Zn3Hg2Se2Te3 (Cm)

Zn3Hg2Se2Te3 was built from Cd3Hg2Se2Te3 (Cm; itself made from CdTe by substitution) by replacing Cd by Zn.

VASP relaxed the cell in HSE06, with PBE PAW potentials (Zn, Se, Te_GW, Hg), a 450 eV cutoff, Gaussian smearing of 0.02 eV, 25% exact exchange screened at 0.2 1/Å, and energies, forces and stresses corrected to twice the k-points along each axis by r2SCAN's change. A copy was also relaxed with r2SCAN (VASP).

Computing times, on virtual CPUs of a shared Intel Xeon server
Method | k-points | One run
HSE06 (VASP) | 3×3×3 | 5.9 min on 16 CPUs
r2SCAN (VASP) | 6×6×6 | 3.6 min on 16 CPUs
OFR2 (VASP) | 6×6×6 | 2.9 min on 8 CPUs
revM06 (VASP) | 3×3×3 | 4.5 min on 16 CPUs
One run is the wall time to compute the 10-atom cell from scratch, at fixed geometry with those k-points, plus any analysis of its bands, orbitals and charges, which differs between methods. Semilocal runs correct the energies, forces and stresses of HSE06 (VASP) for a coarse k-mesh, and a single run's time leaves them out.

Spin-orbit coupling is left out of the properties listed below, though the crystal holds Hg and Te. The HSE06 k-mesh is coarse, which can put its gap about 0.1 eV off.

data_Zn3Hg2Se2Te3
_symmetry_space_group_name_H-M 'Cm'
_symmetry_Int_Tables_number 8
_cell_length_a 14.371
_cell_length_b 4.353
_cell_length_c 10.614
_cell_angle_alpha 90
_cell_angle_beta 119.08
_cell_angle_gamma 90
loop_
_atom_site_label
_atom_site_fract_x
_atom_site_fract_y
_atom_site_fract_z
Se1 0.9993 0 0.2325
Se2 0.1898 0 0.0373
Zn1 0.0053 0 0.0033
Zn2 0.1993 0 0.8109
Zn3 0.4017 0 0.6102
Te1 0.4001 0 0.8588
Te2 0.601 0 0.6616
Te3 0.8095 0 0.4574
Hg1 0.5953 0 0.3927
Hg2 0.7986 0 0.1853

At 0 K, the machine-learned potential PET-OMAD-S finds no imaginary vibration in a supercell of 80 atoms.

Property | Method and value
Band gap (eV) | HSE06 gives 1.04, r2SCAN gives 0.57
Formation energy (eV/atom) | HSE06 gives −0.518, r2SCAN gives −0.465
Volume per atom (Å³) | HSE06 gives 29.01, r2SCAN gives 28.80

In HSE06 the gap is direct; the valence edge is mainly Te p and Se p; the conduction edge is mainly Hg s, Te s and Zn s. revM06 typically makes a semiconductor's gap 1.3 eV too wide. The hybrid revM06 in the program VASP disagrees on the band gap, giving 2.32 eV. PBEsol in the program VASP disagrees on the band gap, giving 0.16 eV.